Relaxed structures: Mg4CdO5

Films of Mg4CdO5 with (010) faces were cut to different thicknesses. Each has the bulk's composition, and bare surfaces. The in-plane lattice was held at the bulk's, and all atoms relaxed.

Mg4CdO5 (Immm), relaxed in LDA (VASP):
{"group": "Immm", "cell": {"a": 3.006, "b": 4.311, "c": 15.222}, "sites": [["Cd", "2c", 0, 0, 0.5], ["Mg", "4i", 0, 0, 0.1046], ["Mg", "4i", 0, 0, 0.296], ["O", "2b", 0, 0.5, 0.5], ["O", "4j", 0, 0.5, 0.1137], ["O", "4j", 0, 0.5, 0.3007]]}

The (010) surface of Mg4CdO5 (Immm), 4.3 Å film, relaxed in LDA (VASP):
20
Lattice="15.2221 0 0 0 3.0057 0 0 0 15.1554" pbc="T T F"
Cd 0 1.503 6.237
O 1.721 0 6.379
O 13.501 0 6.379
Mg 3.154 1.503 6.526
Mg 12.069 1.503 6.526
O 4.628 0 6.57
O 7.611 0 6.597
O 10.594 0 6.57
Mg 6.117 1.503 6.692
Mg 9.105 1.503 6.692
Mg 1.494 0 8.463
Mg 13.728 0 8.463
Mg 4.458 0 8.629
Mg 10.765 0 8.629
O 0 1.503 8.559
O 2.983 1.503 8.585
O 12.239 1.503 8.585
O 5.89 1.503 8.776
O 9.332 1.503 8.776
Cd 7.611 0 8.919

The (010) surface of Mg4CdO5 (Immm), 6.5 Å film, relaxed in LDA (VASP):
30
Lattice="15.2221 0 0 0 3.0057 0 0 0 17.3108" pbc="T T F"
O 7.611 0 6.409
Cd 0 1.503 6.357
O 1.704 0 6.519
O 4.598 0 6.549
O 10.624 0 6.549
O 13.518 0 6.519
Mg 3.121 1.503 6.595
Mg 6.071 1.503 6.568
Mg 9.151 1.503 6.568
Mg 12.101 1.503 6.595
Mg 1.516 0 8.655
Mg 4.516 0 8.655
Cd 7.611 0 8.655
Mg 10.706 0 8.655
Mg 13.706 0 8.655
O 0 1.503 8.655
O 3.03 1.503 8.655
O 5.904 1.503 8.655
O 9.318 1.503 8.655
O 12.192 1.503 8.655
Mg 3.121 1.503 10.715
Mg 6.071 1.503 10.743
Mg 9.151 1.503 10.743
Mg 12.101 1.503 10.715
O 1.704 0 10.792
O 4.598 0 10.762
O 10.624 0 10.762
O 13.518 0 10.792
O 7.611 0 10.902
Cd 0 1.503 10.953

The (010) surface of Mg4CdO5 (Immm), 8.6 Å film, relaxed in LDA (VASP):
40
Lattice="15.2221 0 0 0 3.0057 0 0 0 19.4662" pbc="T T F"
Cd 0 1.503 6.307
O 7.611 0 6.439
O 1.717 0 6.493
O 13.505 0 6.493
O 4.612 0 6.574
O 10.61 0 6.574
Mg 3.142 1.503 6.596
Mg 6.075 1.503 6.606
Mg 9.147 1.503 6.606
Mg 12.08 1.503 6.596
Mg 1.545 0 8.612
Mg 13.677 0 8.612
O 0 1.503 8.577
Mg 4.521 0 8.695
Cd 7.611 0 8.677
Mg 10.701 0 8.695
O 3.034 1.503 8.661
O 5.902 1.503 8.713
O 9.32 1.503 8.713
O 12.188 1.503 8.661
O 1.709 0 10.753
O 4.577 0 10.805
O 10.646 0 10.805
O 13.513 0 10.753
Cd 0 1.503 10.789
Mg 3.09 1.503 10.771
Mg 12.132 1.503 10.771
O 7.611 0 10.889
Mg 6.066 1.503 10.854
Mg 9.156 1.503 10.854
Mg 1.536 0 12.86
Mg 4.469 0 12.87
Mg 10.753 0 12.87
Mg 13.686 0 12.86
O 2.999 1.503 12.892
O 12.223 1.503 12.892
O 0 1.503 13.027
O 5.894 1.503 12.974
O 9.328 1.503 12.974
Cd 7.611 0 13.159
